Crystal record: SnPbZrRuO6 (R3m)

SnPbZrRuO6 was modelled from Pb2ZrTiO6 (P4/mmm; itself made from PbTiO3 by substitution) by replacing Ti by Sn, then relaxing it anew from a structure of space group R3m, then replacing Sn by Ru, then making a 1 + 1 superlattice of Pb and Sn (0001) planes.

We optimised the atoms and lattice with plane-wave PBE in VASP, keeping the symmetry. We then ran r2SCAN (VASP) on the result. For comparison we relaxed it with the machine-learned potential MACE-MPA-0.

Computing times, on virtual CPUs of a shared server
Method | k-points | One run
PBE (VASP) | 6×6×6 | 3.7 min on 2 CPUs
r2SCAN (VASP) | 6×6×6 | 2.9 min on 6 CPUs
MACE-MPA-0 | n/a | under 1 s on 1 CPU
One run is the wall time to compute the 10-atom cell from scratch, at fixed geometry with those k-points, plus any analysis of its bands, orbitals and charges, which differs between methods.

The density of states is a broadened average over interpolated bands, and can be 20% or more from the value at the Fermi level itself. PBE often misses the gap of magnetic compounds like this one. The spins were started parallel, and another order may lie lower.

data_SnPbZrRuO6
_symmetry_space_group_name_H-M 'R3m'
_symmetry_Int_Tables_number 160
_cell_length_a 5.756
_cell_length_b 5.756
_cell_length_c 14.429
_cell_angle_alpha 90
_cell_angle_beta 90
_cell_angle_gamma 120
loop_
_atom_site_label
_atom_site_fract_x
_atom_site_fract_y
_atom_site_fract_z
O1 0.5046 0.0092 0.2426
O2 0.1739 0.3478 0.0854
Ru1 0 0 0.5019
Zr1 0 0 0.0122
Sn1 0 0 0.7939
Pb1 0 0 0.2759

Property | Method and value
Formation energy (eV/atom) | PBE gives −1.713, MACE-MPA-0 gives −1.825
Spin moment per atom (μB) | PBE gives 0.20, r2SCAN gives 0.20
Volume per atom (Å³) | PBE gives 13.80, MACE-MPA-0 gives 14.04
Density of states within 0.4 eV of E_F (states/eV per atom) | PBE gives 0.33, r2SCAN gives 0.25

It has no band gap in PBE, and the states at the Fermi level are mainly Ru d and O p.

At 0 K, MACE-MPA-0 finds it unstable, with imaginary vibration at the zone centre (down to 74i cm⁻¹).